Ta4MoTe10 (R3m)

This crystal was derived from Ta4MoSe10 (R3m) by replacing Se by Te.

How was it computed?
Structure relaxed by r2SCAN+rVV10 in our DFT code. Relaxed separately: rVV10 (our DFT code).

Computing times, on virtual CPUs of a shared AMD EPYC server
Method | k-points | One run
r2SCAN+rVV10 (our DFT code) | 9×9×9 | 4.9 min on 4 CPUs
r2SCAN+rVV10 (VASP) | 9×9×9 | not given
rVV10 (our DFT code) | 9×9×9 | 1.8 min on 6 CPUs
r2SCAN (our DFT code) | 9×9×9 | 1.8 min on 4 CPUs
One run is the wall time to compute the 15-atom cell from scratch, at fixed geometry with those k-points, plus any analysis of its bands, orbitals and charges, which differs between methods.

The density of states is a broadened average over interpolated bands, and can be 20% or more from the value at the Fermi level itself.

Where are the atoms?
data_Ta4MoTe10
_symmetry_space_group_name_H-M 'R3m'
_symmetry_Int_Tables_number 160
_cell_length_a 3.661
_cell_length_b 3.661
_cell_length_c 104.37
_cell_angle_alpha 90
_cell_angle_beta 90
_cell_angle_gamma 120
loop_
_atom_site_label
_atom_site_fract_x
_atom_site_fract_y
_atom_site_fract_z
Te1 0 0 0.0497
Te2 0 0 0.0846
Te3 0 0 0.249
Te4 0 0 0.2839
Te5 0 0 0.4501
Te6 0 0 0.4836
Te7 0 0 0.6494
Te8 0 0 0.6842
Te9 0 0 0.8488
Te10 0 0 0.8836
Mo1 0 0 0.8001
Ta1 0 0 0.0001
Ta2 0 0 0.1995
Ta3 0 0 0.4005
Ta4 0 0 0.5998

What does the calculation predict?
Property | Method and value
Formation energy (eV/atom) | r2SCAN+rVV10 gives −0.369, rVV10 gives −0.223
Volume per atom (Å³) | r2SCAN+rVV10 gives 26.93, rVV10 gives 27.75
Density of states within 0.4 eV of E_F (states/eV per atom) | r2SCAN+rVV10 gives 0.55, rVV10 gives 0.61

It has no band gap in r2SCAN+rVV10, and the states at the Fermi level are mainly Ta d and Te p.